Relaxed structures: InAlPSb

In InAlPSb, every Sb atom was replaced by As or Bi. Each began in the structure of InAlPSb, and the atoms and the lattice relaxed within its symmetry.

InAlPSb (P-4m2), relaxed in LDA (GPAW):
{"group": "P-4m2", "cell": {"a": 4.197, "c": 11.882}, "sites": [["Al", "2g", 0, 0.5, 0.1042], ["In", "2g", 0, 0.5, 0.62], ["P", "1b", 0.5, 0.5, 0], ["P", "1c", 0.5, 0.5, 0.5], ["Sb", "2e", 0, 0, 0.2336]]}

InAlPSb (P-4m2), relaxed in SG4 (VASP):
{"group": "P-4m2", "cell": {"a": 4.233, "c": 11.981}, "sites": [["Al", "2g", 0, 0.5, 0.1024], ["In", "2g", 0, 0.5, 0.6202], ["P", "1b", 0.5, 0.5, 0], ["P", "1c", 0.5, 0.5, 0.5], ["Sb", "2e", 0, 0, 0.232]]}

InAlPAs (P-4m2), relaxed in LDA (GPAW):
{"group": "P-4m2", "cell": {"a": 4.048, "c": 11.427}, "sites": [["Al", "2g", 0, 0.5, 0.1125], ["As", "2e", 0, 0, 0.2313], ["In", "2g", 0, 0.5, 0.6295], ["P", "1b", 0.5, 0.5, 0], ["P", "1c", 0.5, 0.5, 0.5]]}

InAlPAs (P-4m2), relaxed in SG4 (VASP):
{"group": "P-4m2", "cell": {"a": 4.076, "c": 11.513}, "sites": [["Al", "2g", 0, 0.5, 0.1113], ["As", "2e", 0, 0, 0.2297], ["In", "2g", 0, 0.5, 0.6301], ["P", "1b", 0.5, 0.5, 0], ["P", "1c", 0.5, 0.5, 0.5]]}

InAlPBi (P-4m2), relaxed in PBEsol (VASP):
{"group": "P-4m2", "cell": {"a": 4.294, "c": 12.253}, "sites": [["Al", "2g", 0, 0.5, 0.1], ["Bi", "2e", 0, 0, 0.2327], ["In", "2g", 0, 0.5, 0.6166], ["P", "1b", 0.5, 0.5, 0], ["P", "1c", 0.5, 0.5, 0.5]]}

InAlPBi (P-4m2), relaxed in LDA (GPAW):
{"group": "P-4m2", "cell": {"a": 4.252, "c": 12.114}, "sites": [["Al", "2g", 0, 0.5, 0.1008], ["Bi", "2e", 0, 0, 0.2337], ["In", "2g", 0, 0.5, 0.6163], ["P", "1b", 0.5, 0.5, 0], ["P", "1c", 0.5, 0.5, 0.5]]}

InAlPBi (P-4m2), relaxed in SG4 (VASP):
{"group": "P-4m2", "cell": {"a": 4.286, "c": 12.214}, "sites": [["Al", "2g", 0, 0.5, 0.0989], ["Bi", "2e", 0, 0, 0.2318], ["In", "2g", 0, 0.5, 0.6166], ["P", "1b", 0.5, 0.5, 0], ["P", "1c", 0.5, 0.5, 0.5]]}

InAlPAs (P-4m2), held on the lattice of InAlPSb, relaxed in r2SCAN (VASP):
{"group": "P-4m2", "cell": {"a": 4.251, "c": 12.088}, "sites": [["Al", "2g", 0, 0.5, 0.1124], ["As", "2e", 0, 0, 0.2306], ["In", "2g", 0, 0.5, 0.63], ["P", "1b", 0.5, 0.5, 0], ["P", "1c", 0.5, 0.5, 0.5]]}

InAlPAs (P-4m2), held on the lattice of InAlPSb, relaxed in PBEsol (VASP):
{"group": "P-4m2", "cell": {"a": 4.242, "c": 12.019}, "sites": [["Al", "2g", 0, 0.5, 0.1125], ["As", "2e", 0, 0, 0.2314], ["In", "2g", 0, 0.5, 0.6295], ["P", "1b", 0.5, 0.5, 0], ["P", "1c", 0.5, 0.5, 0.5]]}

InAlPAs (P-4m2), held on the lattice of InAlPSb, relaxed in LDA (GPAW):
{"group": "P-4m2", "cell": {"a": 4.197, "c": 11.883}, "sites": [["Al", "2g", 0, 0.5, 0.1132], ["As", "2e", 0, 0, 0.2324], ["In", "2g", 0, 0.5, 0.6291], ["P", "1b", 0.5, 0.5, 0], ["P", "1c", 0.5, 0.5, 0.5]]}

InAlPAs (P-4m2), held on the lattice of InAlPSb, relaxed in SG4 (VASP):
{"group": "P-4m2", "cell": {"a": 4.233, "c": 11.982}, "sites": [["Al", "2g", 0, 0.5, 0.1119], ["As", "2e", 0, 0, 0.2307], ["In", "2g", 0, 0.5, 0.6298], ["P", "1b", 0.5, 0.5, 0], ["P", "1c", 0.5, 0.5, 0.5]]}
